Orthorhombic Rb2OsCl3Br3 from first principles

Rb2OsCl3Br3 was built from K2OsCl3Br3 (Fmm2; itself made from K2OsCl6 by substitution) by replacing K by Rb.

We optimised the atoms and lattice with plane-wave PBEsol in GPAW, keeping the symmetry. We then ran r2SCAN (VASP) on the result. For comparison we relaxed it with the machine-learned potential MACE-MPA-0.

Computing times, on virtual CPUs of a shared server
Method | k-points | One run
PBEsol (GPAW) | 5×5×5 | 4.3 min on 4 CPUs
r2SCAN (VASP) | 5×5×5 | not given
MACE-MPA-0 | n/a | under 1 s on 1 CPU
One run is the wall time to compute the 9-atom cell from scratch, at fixed geometry with those k-points, plus any analysis of its bands, orbitals and charges, which differs between methods.

The density of states is a broadened average over interpolated bands, and can be 20% or more from the value at the Fermi level itself. PBEsol often misses the gap of magnetic compounds like this one. The formation energy's elemental references include the Br2 molecule. Bulk Rb2OsCl3Br3 was computed with parallel spins. At its relaxed geometry under PBEsol, one antiparallel start ends about 25 meV per magnetic atom higher, and no other order was tried.

The crystal is orthorhombic (Fmm2). Its primitive cell in JSON:
{"lattice_angstrom": [[0.0, 5.0432, 5.0755], [5.046, 0.0, 5.0755], [5.046, 5.0432, 0.0]], "species": ["Cl", "Cl", "Cl", "Rb", "Rb", "Br", "Br", "Br", "Os"], "fractional": [[0.7687, 0.7687, 0.2314], [0.7679, 0.2284, 0.7716], [0.2284, 0.7679, 0.2321], [0.2486, 0.2486, 0.2514], [0.7486, 0.7486, 0.7514], [0.7532, 0.2445, 0.2468], [0.2445, 0.7532, 0.7555], [0.2418, 0.2418, 0.7582], [0.9983, 0.9983, 0.0017]]}

Property | PBEsol | MACE-MPA-0 | r2SCAN
Formation energy (eV/atom) | −1.154 | −1.201 | n/a
Spin moment per atom (μB) | 0.22 | n/a | 0.22
Volume per atom (Å³) | 28.70 | 32.33 | n/a
Density of states at E_F (states/eV per atom) | 0.57 | n/a | 0.35

It has no band gap in PBEsol, and the states at the Fermi level are mainly Os d.

At 0 K, MACE-MPA-0 finds a vibration that is very soft or unstable.